Relaxed structures: Rb2PuO2Cl4

Biaxial strain was applied to Rb2PuO2Cl4 in the (001) plane. Positive strain is tensile. The atoms and the rest of the lattice relaxed, so that the only stress is the imposed one.

Rb2PuO2Cl4 (C2/m), spin-polarized, relaxed in mBEEF (VASP):
{"group": "C2/m", "cell": {"a": 11.731, "b": 7.654, "c": 5.597, "beta": 96.12}, "sites": [["Cl", "8j", 0.1075, 0.247, 0.2855], ["O", "4i", 0.1135, 0.5, 0.7288], ["Pu", "2d", 0, 0.5, 0.5], ["Rb", "4i", 0.1608, 0, 0.803]]}

Rb2PuO2Cl4 (C2/m), +1.6% biaxial strain in the (001) plane, spin-polarized, relaxed in PBEsol (our DFT code):
{"group": "C2/m", "cell": {"a": 11.59, "b": 7.556, "c": 5.516, "beta": 96.32}, "sites": [["Cl", "8j", 0.106, 0.2446, 0.2839], ["O", "4i", 0.1122, 0.5, 0.7394], ["Pu", "2d", 0, 0.5, 0.5], ["Rb", "4i", 0.1601, 0, 0.7978]]}

Rb2PuO2Cl4 (C2/m), +1.6% biaxial strain in the (001) plane, spin-polarized, relaxed in r2SCAN (our DFT code):
{"group": "C2/m", "cell": {"a": 11.676, "b": 7.716, "c": 5.531, "beta": 94.82}, "sites": [["Cl", "8j", 0.1085, 0.246, 0.2792], ["O", "4i", 0.1086, 0.5, 0.7349], ["Pu", "2d", 0, 0.5, 0.5], ["Rb", "4i", 0.1565, 0, 0.7915]]}

Rb2PuO2Cl4 (C2/m), +1.6% biaxial strain in the (001) plane, spin-polarized, relaxed in mBEEF (VASP):
{"group": "C2/m", "cell": {"a": 11.922, "b": 7.771, "c": 5.514, "beta": 95.27}, "sites": [["Cl", "8j", 0.1081, 0.2494, 0.2849], ["O", "4i", 0.11, 0.5, 0.7318], ["Pu", "2d", 0, 0.5, 0.5], ["Rb", "4i", 0.1614, 0, 0.7995]]}

Rb2PuO2Cl4 (C2/m), +2.4% biaxial strain in the (001) plane, spin-polarized, relaxed in PBEsol (our DFT code):
{"group": "C2/m", "cell": {"a": 11.682, "b": 7.615, "c": 5.48, "beta": 95.56}, "sites": [["Cl", "8j", 0.1064, 0.2459, 0.2829], ["O", "4i", 0.1101, 0.5, 0.7396], ["Pu", "2d", 0, 0.5, 0.5], ["Rb", "4i", 0.1599, 0, 0.7945]]}

Rb2PuO2Cl4 (C2/m), +2.4% biaxial strain in the (001) plane, spin-polarized, relaxed in r2SCAN (our DFT code):
{"group": "C2/m", "cell": {"a": 11.769, "b": 7.777, "c": 5.491, "beta": 94.61}, "sites": [["Cl", "8j", 0.1086, 0.2472, 0.2796], ["O", "4i", 0.107, 0.5, 0.7372], ["Pu", "2d", 0, 0.5, 0.5], ["Rb", "4i", 0.1571, 0, 0.791]]}

Rb2PuO2Cl4 (C2/m), +2.4% biaxial strain in the (001) plane, spin-polarized, relaxed in mBEEF (VASP):
{"group": "C2/m", "cell": {"a": 12.014, "b": 7.832, "c": 5.465, "beta": 95.68}, "sites": [["Cl", "8j", 0.1081, 0.2506, 0.287], ["O", "4i", 0.1087, 0.5, 0.7368], ["Pu", "2d", 0, 0.5, 0.5], ["Rb", "4i", 0.163, 0, 0.8023]]}
